Ta2WMoSe8 (P-6m2)

The starting structure is that of MoSe2 (P6_3/mmc), with 1/2 of the Mo replaced by Ta and 1/4 of the Mo replaced by W in one ordered arrangement.

How was it computed?
Structure relaxed by r2SCAN+D3(BJ) in the program VASP. Also run on that structure: the hybrid HSE06+D3(BJ) (VASP). Relaxed separately: rev-vdW-DF2 (VASP).

Computing times, on virtual CPUs of a shared Intel Xeon server
Method | k-points | One run
r2SCAN+D3(BJ) (VASP) | 10×10×1 | not given
r2SCAN+D3(BJ) (GPAW) | 10×10×1 | 2.5 min on 8 CPUs
rev-vdW-DF2 (VASP) | 10×10×1 | not given
LAK (VASP) | 10×10×1 | not given
HSE06+D3(BJ) (VASP) | 10×10×1 | not given
One run is the wall time to compute the 12-atom cell from scratch, at fixed geometry with those k-points, plus any analysis of its bands, orbitals and charges, which differs between methods. HSE06+D3(BJ) (VASP) takes its exact exchange from every second k-point along each axis.

HSE06+D3(BJ) tends to make a metal's bands too wide and its moments too large, so a GGA is often nearer to measurement. The density of states is a broadened average over interpolated bands, and can be 20% or more from the value at the Fermi level itself. The k-mesh alone can make changes of about 3% in the density of states, so its trend here is hardly resolved.

Where are the atoms?
The crystal is hexagonal (P-6m2). Its primitive cell in POSCAR format:
Ta2WMoSe8
1.0
1.6886 2.9247 0
1.6886 -2.9247 0
0 0 -25.9166
Se Mo Ta W
8 1 2 1
Direct
0 0 0.3153
0.3333 0.6667 0.0632
0 0 0.1853
0.3333 0.6667 0.9368
0 0 0.8147
0.3333 0.6667 0.5629
0 0 0.6847
0.3333 0.6667 0.4371
0 0 0.5
0.3333 0.6667 0.2503
0.3333 0.6667 0.7497
0 0 0

What does the calculation predict?
Property | Method and value
Formation energy (eV/atom) | r2SCAN+D3(BJ) gives −0.790, rev-vdW-DF2 gives −0.701
Volume per atom (Å³) | r2SCAN+D3(BJ) gives 21.33, rev-vdW-DF2 gives 21.33
Density of states within 0.4 eV of E_F (states/eV per atom) | r2SCAN+D3(BJ) gives 0.35, HSE06+D3(BJ) gives 0.27, rev-vdW-DF2 gives 0.38

It has no band gap in r2SCAN+D3(BJ), and the states at the Fermi level are mainly Ta d. It has none in HSE06+D3(BJ) either.